Relaxed structures: Ni2SiO4

Biaxial strain was applied to Ni2SiO4 in the (001) plane. Positive strain is tensile. The atoms and the rest of the lattice relaxed, so that the only stress is the imposed one.

Ni2SiO4 (Fd-3m), spin-polarized, relaxed in r2SCAN (VASP):
{"group": "Fd-3m", "origin": 2, "cell": {"a": 8.042}, "sites": [["Ni", "16d", 0, 0, 0.5], ["O", "32e", 0.006, 0.006, 0.244], ["Si", "8a", 0.125, 0.125, 0.125]]}

Ni2SiO4 (Fd-3m), +1% biaxial strain in the (001) plane, spin-polarized, relaxed in r2SCAN (VASP):
{"group": "I4_1/amd", "origin": 2, "cell": {"a": 5.744, "c": 7.978}, "sites": [["Ni", "8c", 0, 0, 0], ["O", "16h", 0, 0.0118, 0.2568], ["Si", "4b", 0, 0.25, 0.375]]}

Ni2SiO4 (Fd-3m), +1% biaxial strain in the (001) plane, spin-polarized, relaxed in PBEsol (VASP):
{"group": "I4_1/amd", "origin": 2, "cell": {"a": 5.729, "c": 7.953}, "sites": [["Ni", "8c", 0, 0, 0], ["O", "16h", 0, 0.0097, 0.256], ["Si", "4b", 0, 0.25, 0.375]]}

Ni2SiO4 (Fd-3m), +2% biaxial strain in the (001) plane, spin-polarized, relaxed in r2SCAN (VASP):
{"group": "I4_1/amd", "origin": 2, "cell": {"a": 5.801, "c": 7.915}, "sites": [["Ni", "8c", 0, 0, 0], ["O", "16h", 0, 0.0118, 0.2575], ["Si", "4b", 0, 0.25, 0.375]]}

Ni2SiO4 (Fd-3m), +2% biaxial strain in the (001) plane, spin-polarized, relaxed in PBEsol (VASP):
{"group": "I4_1/amd", "origin": 2, "cell": {"a": 5.785, "c": 7.888}, "sites": [["Ni", "8c", 0, 0, 0], ["O", "16h", 0, 0.0095, 0.2569], ["Si", "4b", 0, 0.25, 0.375]]}

Ni2SiO4 (Fd-3m), +3% biaxial strain in the (001) plane, spin-polarized, relaxed in r2SCAN (VASP):
{"group": "I4_1/amd", "origin": 2, "cell": {"a": 5.858, "c": 7.854}, "sites": [["Ni", "8c", 0, 0, 0], ["O", "16h", 0, 0.0118, 0.2581], ["Si", "4b", 0, 0.25, 0.375]]}

Ni2SiO4 (Fd-3m), +3% biaxial strain in the (001) plane, spin-polarized, relaxed in PBEsol (VASP):
{"group": "I4_1/amd", "origin": 2, "cell": {"a": 5.842, "c": 7.823}, "sites": [["Ni", "8c", 0, 0, 0], ["O", "16h", 0, 0.0093, 0.2577], ["Si", "4b", 0, 0.25, 0.375]]}

Ni2SiO4 (Fd-3m), +3% biaxial strain in the (001) plane, other dimensions held, spin-polarized, relaxed in r2SCAN (VASP):
{"group": "I4_1/amd", "origin": 2, "cell": {"a": 5.858, "c": 8.043}, "sites": [["Ni", "8c", 0, 0, 0], ["O", "16h", 0, 0.0134, 0.2572], ["Si", "4b", 0, 0.25, 0.375]]}

Ni2SiO4 (Fd-3m), +3% biaxial strain in the (001) plane, other dimensions held, spin-polarized, relaxed in PBEsol (VASP):
{"group": "I4_1/amd", "origin": 2, "cell": {"a": 5.842, "c": 8.021}, "sites": [["Ni", "8c", 0, 0, 0], ["O", "16h", 0, 0.0113, 0.2565], ["Si", "4b", 0, 0.25, 0.375]]}
